Relaxed structures: GeSc2SeTe3

Films of GeSc2SeTe3 with (100) faces were cut to different thicknesses. Each has the bulk's composition, and bare surfaces. Indices refer to the conventional cell of the ordered crystal (Imm2). The in-plane lattice was held at the bulk's, and all atoms relaxed.

The (100) surface of GeSc2SeTe3 (Imm2), 5.7 Å film, relaxed in PBEsol (Quantum ESPRESSO):
14
Lattice="5.8022 0 0 0 11.2236 0 0 0 15.8589" pbc="T T F"
Te 2.901 2.647 6.012
Te 0 5.582 6.164
Ge 2.901 5.9 6.54
Te 0 11.107 6.622
Sc 0 2.75 6.682
Se 2.901 8.555 6.671
Sc 2.901 11.159 6.927
Sc 0 5.547 8.932
Se 0 2.943 9.188
Te 2.901 5.496 9.237
Sc 2.901 8.362 9.177
Ge 0 0.288 9.319
Te 2.901 11.194 9.695
Te 0 8.259 9.847

The (100) surface of GeSc2SeTe3 (Imm2), 8.6 Å film, relaxed in PBEsol (Quantum ESPRESSO):
21
Lattice="5.8022 0 0 0 11.2236 0 0 0 18.7178" pbc="T T F"
Te 2.901 2.72 6.125
Te 0 11.145 6.343
Te 0 5.523 6.438
Ge 2.901 6.067 6.649
Sc 2.901 11.149 6.582
Se 2.901 8.571 6.712
Sc 0 2.736 6.794
Te 2.901 0.148 9.359
Se 0 2.793 9.359
Te 2.901 5.448 9.359
Sc 0 5.489 9.359
Te 0 8.295 9.359
Sc 2.901 8.416 9.359
Ge 0 11.079 9.359
Sc 0 2.736 11.924
Se 2.901 8.571 12.005
Ge 2.901 6.067 12.069
Sc 2.901 11.149 12.135
Te 0 5.523 12.28
Te 0 11.145 12.375
Te 2.901 2.72 12.593

The (100) surface of GeSc2SeTe3 (Imm2), 11.4 Å film, relaxed in PBEsol (Quantum ESPRESSO):
28
Lattice="5.8022 0 0 0 11.2236 0 0 0 21.5767" pbc="T T F"
Te 2.901 2.665 6.124
Te 0 5.542 6.296
Te 0 11.149 6.33
Ge 2.901 5.983 6.599
Sc 2.901 11.11 6.735
Se 2.901 8.553 6.77
Sc 0 2.768 6.852
Sc 0 5.529 9.113
Ge 0 11.13 9.094
Te 2.901 5.536 9.289
Se 0 2.895 9.38
Sc 2.901 8.426 9.378
Te 2.901 0.111 9.489
Te 0 8.392 9.548
Te 2.901 2.78 12.029
Te 0 5.723 12.087
Sc 0 2.814 12.199
Se 2.901 8.507 12.196
Te 0 11.148 12.288
Ge 2.901 5.518 12.483
Sc 2.901 11.141 12.464
Sc 2.901 8.38 14.724
Se 0 2.941 14.806
Sc 0 5.498 14.842
Ge 0 0.372 14.978
Te 2.901 5.537 15.247
Te 2.901 11.154 15.281
Te 0 8.276 15.453

The (100) surface of GeSc2SeTe3 (Imm2), 14.3 Å film, relaxed in PBEsol (Quantum ESPRESSO):
35
Lattice="5.8022 0 0 0 11.2236 0 0 0 24.4356" pbc="T T F"
Te 2.901 2.692 6.16
Te 0 11.148 6.297
Te 0 5.519 6.419
Ge 2.901 6.018 6.643
Sc 2.901 11.119 6.616
Se 2.901 8.545 6.787
Sc 0 2.74 6.898
Ge 0 11.109 9.182
Sc 0 5.463 9.269
Te 2.901 5.484 9.345
Te 2.901 0.129 9.373
Se 0 2.811 9.442
Sc 2.901 8.424 9.401
Te 0 8.316 9.514
Sc 2.901 0.02 12.218
Sc 0 2.771 12.218
Te 2.901 2.867 12.218
Te 0 5.623 12.218
Ge 2.901 6.02 12.218
Se 2.901 8.575 12.218
Te 0 11.146 12.218
Te 0 8.316 14.922
Se 0 2.811 14.994
Sc 2.901 8.424 15.035
Te 2.901 0.129 15.063
Te 2.901 5.484 15.091
Sc 0 5.463 15.166
Ge 0 11.109 15.253
Sc 0 2.74 17.538
Se 2.901 8.545 17.649
Ge 2.901 6.018 17.792
Sc 2.901 11.119 17.82
Te 0 5.519 18.016
Te 0 11.148 18.139
Te 2.901 2.692 18.275
